Relaxed structures: BaPtP

The amount of K in BaPtP was varied, by putting it in place of one Ba atom in cells of 24 and 12 atoms. In each cell the atoms and the lattice relaxed.

BaPtP (P213), relaxed in MS2 (GPAW):
{"group": "P2_13", "cell": {"a": 6.564}, "sites": [["Ba", "4a", 0.1408, 0.1408, 0.1408], ["P", "4a", 0.0823, 0.5823, 0.9177], ["Pt", "4a", 0.1509, 0.3491, 0.6509]]}

K substituting for Ba in BaPtP (P213), 12.5% K, relaxed in PBE (Quantum ESPRESSO):
{"group": "R3", "cell": {"a": 9.314, "c": 22.815}, "sites": [["Ba", "3a", 0, 0, 0.4304], ["Ba", "9b", 0.0115, 0.2579, 0.1903], ["Ba", "9b", 0.0229, 0.2634, 0.6889], ["K", "3a", 0, 0, 0.9323], ["P", "3a", 0, 0, 0.2928], ["P", "3a", 0, 0, 0.792], ["P", "9b", 0.0496, 0.775, 0.5686], ["P", "9b", 0.0556, 0.6101, 0.7364], ["Pt", "3a", 0, 0, 0.0764], ["Pt", "3a", 0, 0, 0.5748], ["Pt", "9b", 0.0993, 0.6987, 0.975], ["Pt", "9b", 0.1015, 0.703, 0.4745]]}

K substituting for Ba in BaPtP (P213), 25% K, relaxed in PBE (Quantum ESPRESSO):
{"group": "R3", "cell": {"a": 9.299, "c": 11.385}, "sites": [["Ba", "9b", 0.0141, 0.7531, 0.1217], ["K", "3a", 0, 0, 0.6341], ["P", "3a", 0, 0, 0.9129], ["P", "9b", 0.0507, 0.2748, 0.3623], ["Pt", "3a", 0, 0, 0.3487], ["Pt", "9b", 0.1002, 0.3998, 0.5508]]}

K substituting for Ba in BaPtP (P213), 25% K, relaxed in MS2 (GPAW):
{"group": "R3", "cell": {"a": 9.246, "c": 11.329}, "sites": [["Ba", "9b", 0.0149, 0.7538, 0.1215], ["K", "3a", 0, 0, 0.6343], ["P", "3a", 0, 0, 0.9131], ["P", "9b", 0.053, 0.2762, 0.3619], ["Pt", "3a", 0, 0, 0.3492], ["Pt", "9b", 0.1001, 0.3995, 0.5511]]}
